Relaxed structures: Ni2In3Bi

In Ni2In3Bi, a fraction x of the Bi atoms was replaced by Sb. Every composition used one cell of 12 atoms with 2 of these sites, and the atoms and the lattice relaxed.

Ni2In3Bi (Fmm2), relaxed in r2SCAN:
{"group": "Fmm2", "cell": {"a": 5.501, "b": 9.101, "c": 9.224}, "sites": [["Bi", "4a", 0, 0, 0.8378], ["In", "4a", 0, 0, 0.1748], ["In", "8c", 0, 0.172, 0.4996], ["Ni", "8b", 0.25, 0.25, 0.2441]]}

Ni2In3Bi (Fmm2), relaxed in r2SCAN+rVV10:
{"group": "Fmm2", "cell": {"a": 5.465, "b": 9.054, "c": 9.18}, "sites": [["Bi", "4a", 0, 0, 0.8382], ["In", "4a", 0, 0, 0.1741], ["In", "8c", 0, 0.1711, 0.4995], ["Ni", "8b", 0.25, 0.25, 0.2443]]}

Ni4In6BiSb (Amm2), relaxed in PBEsol:
{"group": "Amm2", "cell": {"a": 5.428, "b": 8.951, "c": 9.139}, "sites": [["Bi", "2a", 0, 0, 0.1629], ["In", "2a", 0, 0, 0.825], ["In", "2b", 0.5, 0, 0.3356], ["In", "4d", 0, 0.1701, 0.4979], ["In", "4e", 0.5, 0.1706, 0.0022], ["Ni", "8f", 0.2559, 0.2436, 0.7526], ["Sb", "2b", 0.5, 0, 0.6658]]}

Ni4In6BiSb (Amm2), relaxed in r2SCAN+rVV10:
{"group": "Amm2", "cell": {"a": 5.451, "b": 8.945, "c": 9.154}, "sites": [["Bi", "2a", 0, 0, 0.1636], ["In", "2a", 0, 0, 0.8243], ["In", "2b", 0.5, 0, 0.3354], ["In", "4d", 0, 0.1711, 0.4974], ["In", "4e", 0.5, 0.1717, 0.0022], ["Ni", "8f", 0.2562, 0.2434, 0.7527], ["Sb", "2b", 0.5, 0, 0.6666]]}

Ni2In3Sb (Fmm2), relaxed in r2SCAN:
{"group": "Fmm2", "cell": {"a": 5.465, "b": 8.841, "c": 9.206}, "sites": [["In", "4a", 0, 0, 0.167], ["In", "8c", 0, 0.1718, 0.5007], ["Ni", "8b", 0.25, 0.25, 0.2497], ["Sb", "4a", 0, 0, 0.832]]}

Ni2In3Sb (Fmm2), relaxed in PBEsol:
{"group": "Fmm2", "cell": {"a": 5.404, "b": 8.82, "c": 9.138}, "sites": [["In", "4a", 0, 0, 0.1663], ["In", "8c", 0, 0.1699, 0.5004], ["Ni", "8b", 0.25, 0.25, 0.2497], ["Sb", "4a", 0, 0, 0.8335]]}

Ni2In3Sb (Fmm2), relaxed in r2SCAN+rVV10:
{"group": "Fmm2", "cell": {"a": 5.428, "b": 8.811, "c": 9.157}, "sites": [["In", "4a", 0, 0, 0.1665], ["In", "8c", 0, 0.171, 0.5007], ["Ni", "8b", 0.25, 0.25, 0.2498], ["Sb", "4a", 0, 0, 0.8326]]}
